Relaxed structures: CoPtNi6

One point defect at a time was put into CoPtNi6: Ni vacancy (site 1 of 2); Pt-on-Ni antisite (site 1 of 2); Ni vacancy (site 2 of 2). The perfect cell has 24 atoms. Its lattice was held, and the atoms relaxed.

CoPtNi6 (P-6m2), spin-polarized, relaxed in PBEsol:
{"group": "P-6m2", "cell": {"a": 5.01, "c": 4.086}, "sites": [["Co", "1a", 0, 0, 0], ["Ni", "3j", 0.5045, 0.0089, 0], ["Ni", "3k", 0.3317, 0.1659, 0.5], ["Pt", "1d", "1/3", "2/3", 0.5]]}

A neutral Ni vacancy (site 1 of 2) in CoPtNi6 (P-6m2), 24-atom cell, spin-polarized, relaxed in PBEsol:
23
Lattice="5.0096 0 4.0862 -2.5048 4.3384 4.0862 -2.5048 -4.3384 4.0862" pbc="T T T"
Ni -1.23 0.71 2.043
Ni -0.001 -1.451 2.067
Co -2.501 -4.312 4.086
Ni 1.2 -2.177 4.103
Co -0.02 -0.016 4.086
Ni 2.497 0.021 4.103
Ni 1.269 2.132 4.066
Ni -1.274 2.166 4.069
Ni -1.248 -3.612 6.106
Pt -2.476 -1.46 6.061
Ni -0.002 -1.446 6.113
Ni -3.758 0.725 6.146
Ni -1.249 0.721 6.13
Ni 1.249 0.714 6.132
Pt 0 2.892 6.129
Pt 2.531 -1.465 6.197
Ni 1.2 -2.197 8.172
Ni -2.524 0.049 8.155
Co -0.007 0.004 8.172
Ni 2.503 0.059 8.172
Ni 1.293 2.173 8.192
Ni 0.006 -1.439 10.212
Ni -1.249 0.721 10.215

A neutral Ni vacancy (site 1 of 2) in CoPtNi6 (P-6m2), 24-atom cell, spin-polarized, relaxed in r2SCAN:
23
Lattice="5.0344 0 4.1077 -2.5172 4.3599 4.1077 -2.5172 -4.3599 4.1077" pbc="T T T"
Ni 0.001 -1.466 2.073
Ni -1.251 0.722 2.054
Co -2.495 -4.312 4.106
Ni 1.195 -2.177 4.119
Co -0.03 -0.043 4.11
Ni 2.527 0.016 4.117
Ni -1.268 2.163 4.099
Ni -1.247 -3.627 6.142
Pt -2.489 -1.471 6.102
Ni -0.007 -1.464 6.14
Ni 1.259 -3.629 6.158
Pt 2.546 -1.469 6.221
Ni -3.77 0.738 6.183
Ni -1.262 0.725 6.165
Ni 1.257 0.716 6.155
Pt 0.002 2.905 6.161
Ni -1.228 -2.207 8.198
Ni 1.208 -2.195 8.213
Co -0.016 0.009 8.215
Ni -2.551 0.054 8.204
Ni 2.505 0.051 8.218
Ni 1.297 2.167 8.232
Ni 0.008 -1.447 10.275

A neutral Pt-on-Ni antisite (site 1 of 2) in CoPtNi6 (P-6m2), 24-atom cell, spin-polarized, relaxed in PBEsol:
24
Lattice="5.0096 0 4.0862 -2.5048 4.3384 4.0862 -2.5048 -4.3384 4.0862" pbc="T T T"
Ni 1.238 0.707 2.081
Pt -1.199 -2.2 4.086
Co 0.026 0.038 4.094
Ni 2.512 0.056 4.073
Ni -1.297 2.135 4.099
Ni 1.293 2.154 4.103
Ni 1.255 -3.612 6.132
Pt 2.48 -1.423 6.073
Ni -1.254 0.719 6.126
Ni 1.242 0.728 6.131
Ni 3.754 0.725 6.129
Ni -2.498 2.912 6.091
Pt 0.002 2.891 6.129
Pt -2.537 -1.436 6.185
Ni 0.001 -1.421 6.171
Ni 1.21 -2.179 8.175
Ni -2.464 -0.002 8.189
Co 0.003 -0.002 8.172
Ni 2.492 0.041 8.17
Ni -1.231 2.135 8.155
Ni 1.286 2.141 8.156
Co 2.485 4.297 8.164
Ni -0.01 -1.44 10.214
Ni 1.231 0.709 10.174

A neutral Pt-on-Ni antisite (site 1 of 2) in CoPtNi6 (P-6m2), 24-atom cell, spin-polarized, relaxed in r2SCAN:
24
Lattice="5.0344 0 4.1077 -2.5172 4.3599 4.1077 -2.5172 -4.3599 4.1077" pbc="T T T"
Ni 1.242 0.716 2.105
Pt -1.195 -2.216 4.108
Co 0.039 0.038 4.118
Ni 2.54 0.066 4.093
Ni -1.304 2.127 4.122
Ni 1.295 2.172 4.136
Pt 2.49 -1.426 6.099
Ni -2.516 2.926 6.11
Ni 1.258 -3.622 6.159
Pt -2.554 -1.443 6.224
Ni -0.003 -1.443 6.219
Ni -1.268 0.722 6.164
Ni 1.237 0.728 6.166
Ni 3.757 0.737 6.161
Pt -0.005 2.91 6.161
Ni 1.215 -2.181 8.219
Ni -2.457 -0.014 8.235
Co -0.004 0.002 8.215
Ni 2.496 0.038 8.212
Ni -1.216 2.135 8.196
Ni 1.283 2.153 8.187
Co 2.503 4.307 8.205
Ni 1.248 0.724 10.211
Ni -0.012 -1.435 10.265

A neutral Ni vacancy (site 2 of 2) in CoPtNi6 (P-6m2), 24-atom cell, spin-polarized, relaxed in PBEsol:
23
Lattice="5.0096 0 4.0862 -2.5048 4.3384 4.0862 -2.5048 -4.3384 4.0862" pbc="T T T"
Ni -0.001 -1.437 2.038
Ni -1.214 -2.194 4.08
Co 0.004 -0.002 4.086
Ni 2.51 0.036 4.089
Ni 1.293 2.149 4.092
Ni -1.281 2.159 4.092
Ni -1.25 -3.615 6.125
Pt 2.467 -1.512 6.129
Pt -2.503 -1.447 6.129
Ni 0.001 -1.448 6.133
Ni -1.235 0.741 6.132
Ni 1.244 0.72 6.134
Ni 3.75 0.699 6.126
Pt 0.038 2.958 6.13
Co 2.491 -4.326 8.158
Ni 1.217 -2.21 8.166
Co -0.017 0.006 8.187
Ni 2.5 0.03 8.166
Ni -2.487 0.051 8.179
Ni -1.281 2.146 8.17
Ni 1.282 2.152 8.172
Ni 0 -1.425 10.217
Ni 1.234 0.712 10.214

A neutral Ni vacancy (site 2 of 2) in CoPtNi6 (P-6m2), 24-atom cell, spin-polarized, relaxed in r2SCAN:
23
Lattice="5.0344 0 4.1077 -2.5172 4.3599 4.1077 -2.5172 -4.3599 4.1077" pbc="T T T"
Ni -0.007 -1.458 2.054
Ni -1.223 -2.202 4.099
Ni 1.226 -2.198 4.107
Co 0.015 -0.009 4.108
Ni 2.516 0.037 4.108
Ni -1.281 2.168 4.112
Ni 1.296 2.161 4.116
Ni -1.25 -3.624 6.158
Pt -2.517 -1.453 6.161
Ni -0.004 -1.465 6.165
Pt 2.482 -1.51 6.157
Ni 1.259 0.735 6.162
Ni 3.761 0.703 6.16
Ni -1.245 0.752 6.163
Pt 0.031 2.966 6.166
Ni 1.225 -2.217 8.207
Ni -2.502 0.047 8.223
Ni 2.517 0.025 8.211
Ni 1.29 2.162 8.215
Co -0.01 0.005 8.254
Ni -0.003 -1.433 10.269
Ni 1.24 0.719 10.27
Co -0.009 0.007 12.284
